Crystal record: SnTa2CGe2 (P3m1)

This crystal was modelled from SnSi2CGe2 (P3m1; itself made from SiGe by substitution) by replacing Si by Ta.

How was it computed?
We optimised the atoms and lattice with plane-wave rev-vdW-DF2 in Quantum ESPRESSO, keeping the symmetry.

Computing times, on virtual CPUs of a shared server
Method | k-points | One run
rev-vdW-DF2 (Quantum ESPRESSO) | 11×11×3 | 6.4 min on 8 CPUs
r2SCAN+rVV10 (VASP) | 11×11×3 | not given
One run is the wall time to compute the 6-atom cell from scratch, at fixed geometry with those k-points, plus any analysis of its bands, orbitals and charges, which differs between methods.

A machine-learned potential finds that this structure, once disturbed, distorts and gains at least 229 meV per atom. The density of states is a broadened average over interpolated bands, and can be 20% or more from the value at the Fermi level itself. The formation energy's elemental references include diamond-cubic C.

What does the calculation predict?
Property | rev-vdW-DF2
Formation energy (eV/atom) | 0.342
Volume per atom (Å³) | 19.09
Density of states at E_F (states/eV per atom) | 0.53

It has no band gap in rev-vdW-DF2.

What is known of its stability?
In rev-vdW-DF2 it is unstable against its elements.

Where are the atoms?
{"space_group": "P3m1 (No. 156)", "abc_angstrom": [3.143, 3.143, 13.387], "angles": [90, 90, 120], "sites": [["C", "1b", 0.3333, 0.6667, 0.4066], ["Ta", "1a", 0, 0, 0.9856], ["Ta", "1c", 0.6667, 0.3333, 0.3386], ["Ge", "1c", 0.6667, 0.3333, 0.1426], ["Ge", "1a", 0, 0, 0.7934], ["Sn", "1b", 0.3333, 0.6667, 0.5831]]}